Na7LiSe4 (P-43m)

This crystal was built from Li2Se (Fm-3m) by replacing 87.5% of the Li by Na in an ordered pattern.

How was it computed?
The geometry is from PBE (420 eV cutoff) under symmetry constraints. Values from the machine-learned potential MACE-MPA-0 and r2SCAN+D3(BJ) follow a separate relaxation.

Computing times, on virtual CPUs of a shared Intel Xeon (Granite Rapids) server
Method | k-points | One run
PBE | 4×4×4 | 36 s on 1 CPU
r2SCAN+D3(BJ) | 4×4×4 | 22 s on 1 CPU
MACE-MPA-0 | n/a | under 1 s on 1 CPU
One run is the wall time to compute the 12-atom cell from scratch, at fixed geometry with those k-points, plus any analysis of its bands, orbitals and charges, which differs between methods.

Where are the atoms?
The crystal is cubic (P-43m). Its primitive cell in extended XYZ format, in Å:
12
Lattice="0 0 6.7609 6.7609 0 0 0 6.7609 0" pbc="T T T"
Na 5.071 5.071 5.071
Na 1.69 1.69 5.071
Na 5.071 1.69 1.69
Na 1.69 5.071 1.69
Na 1.69 1.69 1.69
Na 1.69 5.071 5.071
Na 5.071 1.69 5.071
Li 5.071 5.071 1.69
Se 6.711 6.711 0.05
Se 3.43 3.43 0.05
Se 6.711 3.43 3.33
Se 3.43 6.711 3.33

What does the calculation predict?
Band gap (eV): PBE gives 2.11, r2SCAN+D3(BJ) gives 2.85
Formation energy (eV/atom): PBE gives −1.077, MACE-MPA-0 gives −1.088, r2SCAN+D3(BJ) gives −1.287
Volume per atom (Å³): PBE gives 25.75, MACE-MPA-0 gives 25.86, r2SCAN+D3(BJ) gives 24.37
Mean static permittivity: PBE gives 8.8, r2SCAN+D3(BJ) gives 7.0

In PBE the gap is direct in this ordered cell; the valence edge is mainly Se p; the conduction edge is mainly Na s and Se s.

What is known of its stability?
At 0 K, PBE finds no imaginary vibration at the zone centre. Its PBE energy of mixing from Li2Se and Na2Se in the Fm-3m structure is +20 meV/atom.